Orthorhombic SrFe2ZrO6 from first principles

The starting structure is that of LaAlO3 (Imma), with La replaced by equal parts of Sr and Zr and Al replaced by Fe in one ordered arrangement.

How was it computed?
Structure relaxed by PBEsol in the program VASP. Relaxed separately: the machine-learned potential MACE-MPA-0.

Computing times, on virtual CPUs of a shared server
Method | k-points | One run
PBEsol (VASP) | 8×8×8 | 2.8 min on 8 CPUs
MACE-MPA-0 | n/a | under 1 s on 1 CPU
One run is the wall time to compute the 10-atom cell from scratch, at fixed geometry with those k-points, plus any analysis of its bands, orbitals and charges, which differs between methods.

A machine-learned potential finds that this structure, once disturbed, distorts and gains at least 16 meV per atom. The density of states is a broadened average over interpolated bands, and can be 20% or more from the value at the Fermi level itself. PBEsol often misses the gap of magnetic compounds like this one. Bulk SrFe2ZrO6 was computed with parallel spins. At its relaxed geometry under PBEsol, one antiparallel start ends within 15 meV per magnetic atom, so the true order is left open. The k-mesh alone can make changes of about 3% in the density of states, so its trend here is hardly resolved.

What does the calculation predict?
Property | Method and value
Formation energy (eV/atom) | PBEsol gives −2.250
Spin moment per atom (μB) | PBEsol gives 0.59
Volume per atom (Å³) | PBEsol gives 10.75, MACE-MPA-0 gives 12.04
Density of states at E_F (states/eV per atom) | PBEsol gives 0.53

It has no band gap in PBEsol, and the states at the Fermi level are mainly Fe d.

What is known of its stability?
At 0 K, MACE-MPA-0 finds it unstable, with imaginary vibration at the zone centre (down to 177i cm⁻¹).

Where are the atoms?
The crystal is orthorhombic (Imm2). Its primitive cell in extended XYZ format, in Å:
10
Lattice="2.7114 -3.7428 2.6482 -2.7114 3.7428 2.6482 -2.7114 -3.7428 -2.6482" pbc="T T T"
O -1.217 -2.31 1.176
O -1.494 1.433 3.824
O -1.217 -5.175 1.176
O -1.494 -1.433 3.824
O -2.711 0 0.8
O 0 0 2.311
Fe -2.711 -1.906 -0.014
Fe 0 -1.837 2.634
Sr 0 0 5.259
Zr 0 -3.743 0.197